Crystal record: CsLiTa2O6 (Pmm2)

CsLiTa2O6 was derived from KLiTa2O6 (Pmm2; itself made from KNbO3 by substitution) by replacing K by Cs.

Structure relaxed by PBE in the program VASP. Also run on that structure: r2SCAN (VASP). Relaxed separately: the machine-learned potential SevenNet-0.

Computing times, on virtual CPUs of a shared server
Method | k-points | One run
PBE (VASP) | 7×3×7 | 3 min on 1 CPU
r2SCAN (VASP) | 7×3×7 | 4.6 min on 2 CPUs
SevenNet-0 | n/a | under 1 s on 1 CPU
One run is the wall time to compute the 10-atom cell from scratch, at fixed geometry with those k-points, plus any analysis of its bands, orbitals and charges, which differs between methods.

An atom moved by 1.0 Å as the cell relaxed, so its bonds may not be those that it was built with. The cell's proportions changed by 70% as it relaxed.

The crystal is orthorhombic (Pmm2). Its primitive cell in POSCAR format:
CsLiTa2O6
1.0
0 3.8688 0
7.667 0 0
0 0 -6.5681
Li O Cs Ta
1 6 1 2
Direct
0.5 0 0.1211
0 0 0.0496
0.5 0.7584 0.0476
0 0.7289 0.699
0 0.5 0.0659
0.5 0.2416 0.0476
0 0.2711 0.699
0.5 0.5 0.4631
0 0.7428 0.9688
0 0.2572 0.9688

Cs has 8 O at 3.04 to 3.37 Å; Li has 4 O at 1.91 to 1.99 Å; Ta has 5 O at 1.78 to 2.04 Å.

At 0 K, SevenNet-0 finds no imaginary vibration in a supercell of 40 atoms.

Property | Method and value
Band gap (eV) | PBE gives 2.75, r2SCAN gives 3.23
Formation energy (eV/atom) | PBE gives −2.608, SevenNet-0 gives −2.627
Volume per atom (Å³) | PBE gives 19.48, SevenNet-0 gives 19.21
Bulk modulus (GPa) | SevenNet-0 gives 34
Harmonic-mean hole mass (m_e) | r2SCAN gives 1.47

In PBE the gap is indirect; the valence edge is mainly O p; the conduction edge is mainly Ta d.